Relaxed structures: RbVOBr3Cl

In RbVOBr3Cl, every Rb atom was replaced by Na, K, Cs or Tl. Each began in the structure of RbVOBr3Cl, and the atoms and the lattice relaxed within its symmetry.

RbVOBr3Cl (P1), relaxed in r2SCAN+rVV10 (our DFT code) (doubtful: two programs disagree under rVV10):
7
Lattice="6.0647 -2.1891 -0.1178 6.0597 2.175 -0.1179 -2.3505 0.0026 7.0591" pbc="T T T"
Rb 0.071 0.029 0.078
Br 3.732 0.039 1.275
Cl 6.842 0.051 2.329
O 4.908 -1.997 3.387
V 4.906 -0.428 3.392
Br 2.814 0.047 4.502
Br 6.051 0.038 5.507

RbVOBr3Cl (P1), relaxed in rVV10 (our DFT code) (doubtful: two programs disagree under rVV10):
7
Lattice="6.0977 -2.1692 -0.131 6.0883 2.1429 -0.1311 -2.3764 0.0048 7.1318" pbc="T T T"
Rb 0.081 0.032 0.082
Br 3.733 0.042 1.262
Cl 6.889 0.046 2.337
O 4.922 -2.014 3.414
V 4.923 -0.418 3.416
Br 2.796 0.045 4.538
Br 6.09 0.043 5.56

NaVOBr3Cl (P1), relaxed in rVV10 (our DFT code) (doubtful: two programs disagree under rVV10):
7
Lattice="6.5149 -1.9416 0.1095 6.5163 1.9308 0.1123 -2.3003 0.0028 6.578" pbc="T T T"
Na 0.317 0.034 0.015
Br 3.989 0.065 1.371
Cl 7.319 0.03 2.132
V 5.335 -0.287 3.342
O 5.34 -1.909 3.362
Br 3.258 0.042 4.742
Br 6.633 0.062 5.434

KVOBr3Cl (P1), relaxed in rVV10 (our DFT code) (doubtful: two programs disagree under rVV10):
7
Lattice="6.2467 -2.0401 -0.0039 6.2396 2.0247 -0.0017 -2.2992 0.0061 6.9496" pbc="T T T"
K 6.328 -2.003 0.081
Br 3.924 0.05 1.291
Cl 7.11 0.047 2.369
O 5.108 -1.956 3.452
V 5.11 -0.348 3.451
Br 2.958 0.05 4.576
Br 6.274 0.055 5.607

CsVOBr3Cl (P1), relaxed in rVV10 (our DFT code) (doubtful: two programs disagree under rVV10):
7
Lattice="5.9775 -2.364 -0.2324 5.9666 2.3268 -0.2352 -2.4191 0.004 7.2693" pbc="T T T"
Cs 0.056 0.015 0.072
Br 3.603 0.018 1.236
Cl 6.723 0.038 2.318
O 4.789 -2.083 3.384
V 4.788 -0.494 3.388
Br 2.674 0.036 4.484
Br 5.947 0.021 5.524

TlVOBr3Cl (P1), relaxed in rVV10 (our DFT code) (doubtful: two programs disagree under rVV10):
7
Lattice="6.2214 -1.9896 -0.0655 6.2065 1.9638 -0.0644 -2.357 0.0091 7.182" pbc="T T T"
Tl 0.034 0.011 0.032
Br 3.865 0.045 1.343
Cl 7.063 0.053 2.417
O 5.066 -1.925 3.513
V 5.073 -0.31 3.509
Br 2.901 0.047 4.652
Br 6.219 0.049 5.689

TlVOBr3Cl (P1), relaxed in LDA (SIESTA):
7
Lattice="6.0766 -1.8761 -0.0324 6.0612 1.8487 -0.0309 -2.2659 0.0101 6.9707" pbc="T T T"
Tl 6.092 -1.858 -0.007
Br 3.793 0.04 1.308
Cl 6.946 0.045 2.365
V 4.978 -0.238 3.439
O -1.107 0.006 3.477
Br 2.827 0.042 4.552
Br 6.094 0.046 5.587

CsVOBr3Cl (P1), held on the lattice of RbVOBr3Cl, relaxed in r2SCAN+rVV10 (our DFT code) (doubtful: two programs disagree under rVV10):
7
Lattice="6.065 -2.1832 -0.1178 6.063 2.1776 -0.1175 -2.3509 0.0017 7.062" pbc="T T T"
Cs 0.069 0.025 0.065
Br 3.712 0.041 1.292
Cl 6.852 0.056 2.37
O 4.907 -1.992 3.395
V 4.906 -0.422 3.399
Br 2.802 0.054 4.466
Br 6.084 0.042 5.493

CsVOBr3Cl (P1), held on the lattice of RbVOBr3Cl, relaxed in rVV10 (our DFT code) (doubtful: two programs disagree under rVV10):
7
Lattice="6.0979 -2.1682 -0.132 6.0891 2.1439 -0.1318 -2.3776 0.005 7.1326" pbc="T T T"
Cs 0.077 0.028 0.068
Br 3.709 0.039 1.279
Cl 6.898 0.049 2.379
O 4.921 -2.012 3.42
V 4.922 -0.415 3.422
Br 2.781 0.05 4.496
Br 6.124 0.044 5.542
